Relaxed structures: PtPdNi2

A uniaxial stress strained PtPdNi2 along [100]. Positive strain is tensile. Indices refer to the conventional cell of the ordered crystal (C2/m). The atoms and the rest of the lattice relaxed, so that the only stress is the imposed one.

PtPdNi2 (C2/m), spin-polarized, relaxed in BLYP (SIESTA):
{"group": "C2/m", "cell": {"a": 8.73, "b": 2.758, "c": 4.79, "beta": 100.48}, "sites": [["Ni", "4i", 0.2484, 0.5, 0.7444], ["Pd", "2b", 0, 0.5, 0], ["Pt", "2c", 0, 0, 0.5]]}

PtPdNi2 (C2/m), -2% uniaxial strain along [100], spin-polarized, relaxed in PBEsol (VASP):
{"group": "C2/m", "cell": {"a": 8.32, "b": 2.675, "c": 4.651, "beta": 100.01}, "sites": [["Ni", "4i", 0.2488, 0.5, 0.7457], ["Pd", "2b", 0, 0.5, 0], ["Pt", "2c", 0, 0, 0.5]]}

PtPdNi2 (C2/m), -2% uniaxial strain along [100], spin-polarized, relaxed in BLYP (SIESTA):
{"group": "C2/m", "cell": {"a": 8.556, "b": 2.765, "c": 4.827, "beta": 99.97}, "sites": [["Ni", "4i", 0.2483, 0.5, 0.7439], ["Pd", "2b", 0, 0.5, 0], ["Pt", "2c", 0, 0, 0.5]]}

PtPdNi2 (C2/m), -1% uniaxial strain along [100], spin-polarized, relaxed in PBEsol (VASP):
{"group": "C2/m", "cell": {"a": 8.404, "b": 2.67, "c": 4.633, "beta": 100.2}, "sites": [["Ni", "4i", 0.2487, 0.5, 0.7457], ["Pd", "2b", 0, 0.5, 0], ["Pt", "2c", 0, 0, 0.5]]}

PtPdNi2 (C2/m), -1% uniaxial strain along [100], spin-polarized, relaxed in BLYP (SIESTA):
{"group": "C2/m", "cell": {"a": 8.644, "b": 2.762, "c": 4.807, "beta": 100.27}, "sites": [["Ni", "4i", 0.2485, 0.5, 0.7443], ["Pd", "2b", 0, 0.5, 0], ["Pt", "2c", 0, 0, 0.5]]}

PtPdNi2 (C2/m), +1% uniaxial strain along [100], spin-polarized, relaxed in PBEsol (VASP):
{"group": "C2/m", "cell": {"a": 8.574, "b": 2.662, "c": 4.603, "beta": 100.68}, "sites": [["Ni", "4i", 0.2485, 0.5, 0.7458], ["Pd", "2b", 0, 0.5, 0], ["Pt", "2c", 0, 0, 0.5]]}

PtPdNi2 (C2/m), +1% uniaxial strain along [100], spin-polarized, relaxed in BLYP (SIESTA):
{"group": "C2/m", "cell": {"a": 8.818, "b": 2.755, "c": 4.771, "beta": 100.66}, "sites": [["Ni", "4i", 0.2482, 0.5, 0.7432], ["Pd", "2b", 0, 0.5, 0], ["Pt", "2c", 0, 0, 0.5]]}

PtPdNi2 (C2/m), +2% uniaxial strain along [100], spin-polarized, relaxed in PBEsol (VASP):
{"group": "C2/m", "cell": {"a": 8.659, "b": 2.657, "c": 4.591, "beta": 100.97}, "sites": [["Ni", "4i", 0.2484, 0.5, 0.7459], ["Pd", "2b", 0, 0.5, 0], ["Pt", "2c", 0, 0, 0.5]]}

PtPdNi2 (C2/m), +2% uniaxial strain along [100], spin-polarized, relaxed in BLYP (SIESTA):
{"group": "C2/m", "cell": {"a": 8.906, "b": 2.75, "c": 4.759, "beta": 101.0}, "sites": [["Ni", "4i", 0.2477, 0.5, 0.7428], ["Pd", "2b", 0, 0.5, 0], ["Pt", "2c", 0, 0, 0.5]]}

PtPdNi2 (C2/m), +2% uniaxial strain along [100], other dimensions held, spin-polarized, relaxed in PBEsol (VASP):
{"group": "C2/m", "cell": {"a": 8.659, "b": 2.666, "c": 4.621, "beta": 100.63}, "sites": [["Ni", "4i", 0.2483, 0.5, 0.7453], ["Pd", "2b", 0, 0.5, 0], ["Pt", "2c", 0, 0, 0.5]]}

PtPdNi2 (C2/m), +2% uniaxial strain along [100], other dimensions held, spin-polarized, relaxed in BLYP (SIESTA):
{"group": "C2/m", "cell": {"a": 8.906, "b": 2.758, "c": 4.792, "beta": 100.68}, "sites": [["Ni", "4i", 0.2475, 0.5, 0.7433], ["Pd", "2b", 0, 0.5, 0], ["Pt", "2c", 0, 0, 0.5]]}
